Relaxed structures: Y2LuScO6

The Y and Lu atoms of Y2LuScO6 were arranged in different patterns on the sites that they share. All patterns used one cell of 20 atoms with 6 of these sites, and the atoms and the lattice relaxed.

Y2LuScO6 (P3m1), P3m1 order with 20% unlike pairs, relaxed in PBE (VASP):
{"group": "P3m1", "cell": {"a": 3.584, "c": 11.577}, "sites": [["Lu", "1c", "2/3", "1/3", 0.8693], ["O", "1a", 0, 0, 0.3262], ["O", "1a", 0, 0, 0.8155], ["O", "1b", "1/3", "2/3", 0.5093], ["O", "1b", "1/3", "2/3", 0.9886], ["O", "1c", "2/3", "1/3", 0.1755], ["O", "1c", "2/3", "1/3", 0.6727], ["Sc", "1a", 0, 0, 0.6328], ["Y", "1a", 0, 0, 0.1233], ["Y", "1c", "2/3", "1/3", 0.3868]]}

Y2LuScO6 (P3m1), P3m1 order with 40% unlike pairs, relaxed in PBE (VASP):
{"group": "P3m1", "cell": {"a": 3.584, "c": 11.594}, "sites": [["Lu", "1a", 0, 0, 0.8692], ["O", "1a", 0, 0, 0.1867], ["O", "1a", 0, 0, 0.6782], ["O", "1b", "1/3", "2/3", 0.3327], ["O", "1b", "1/3", "2/3", 0.8275], ["O", "1c", "2/3", "1/3", 0.0048], ["O", "1c", "2/3", "1/3", 0.4968], ["Sc", "1a", 0, 0, 0.3678], ["Y", "1b", "1/3", "2/3", 0.1229], ["Y", "1b", "1/3", "2/3", 0.6134]]}

Y2LuScO6 (P3m1), P3m1 order with 30% unlike pairs, relaxed in PBE (VASP):
{"group": "P3m1", "cell": {"a": 3.584, "c": 23.145}, "sites": [["Lu", "1a", 0, 0, 0.5638], ["Lu", "1c", "2/3", "1/3", 0.1944], ["O", "1a", 0, 0, 0.166], ["O", "1a", 0, 0, 0.4059], ["O", "1a", 0, 0, 0.6602], ["O", "1a", 0, 0, 0.9061], ["O", "1b", "1/3", "2/3", 0.2517], ["O", "1b", "1/3", "2/3", 0.4974], ["O", "1b", "1/3", "2/3", 0.7514], ["O", "1b", "1/3", "2/3", 0.9978], ["O", "1c", "2/3", "1/3", 0.092], ["O", "1c", "2/3", "1/3", 0.3331], ["O", "1c", "2/3", "1/3", 0.5859], ["O", "1c", "2/3", "1/3", 0.8333], ["Sc", "1a", 0, 0, 0.3144], ["Sc", "1a", 0, 0, 0.8146], ["Y", "1a", 0, 0, 0.0667], ["Y", "1c", "2/3", "1/3", 0.4368], ["Y", "1c", "2/3", "1/3", 0.6916], ["Y", "1c", "2/3", "1/3", 0.9369]]}

Y2LuScO6 (P3m1), P3m1 order with 10% unlike pairs, relaxed in PBE (VASP):
{"group": "P3m1", "cell": {"a": 3.584, "c": 23.161}, "sites": [["Lu", "1a", 0, 0, 0.5622], ["Lu", "1c", "2/3", "1/3", 0.438], ["O", "1a", 0, 0, 0.1653], ["O", "1a", 0, 0, 0.4102], ["O", "1a", 0, 0, 0.6586], ["O", "1a", 0, 0, 0.9043], ["O", "1b", "1/3", "2/3", 0.2566], ["O", "1b", "1/3", "2/3", 0.496], ["O", "1b", "1/3", "2/3", 0.7497], ["O", "1b", "1/3", "2/3", 0.9959], ["O", "1c", "2/3", "1/3", 0.0897], ["O", "1c", "2/3", "1/3", 0.3387], ["O", "1c", "2/3", "1/3", 0.5843], ["O", "1c", "2/3", "1/3", 0.8315], ["Sc", "1a", 0, 0, 0.3197], ["Sc", "1a", 0, 0, 0.8128], ["Y", "1a", 0, 0, 0.0648], ["Y", "1c", "2/3", "1/3", 0.1967], ["Y", "1c", "2/3", "1/3", 0.6899], ["Y", "1c", "2/3", "1/3", 0.9351]]}
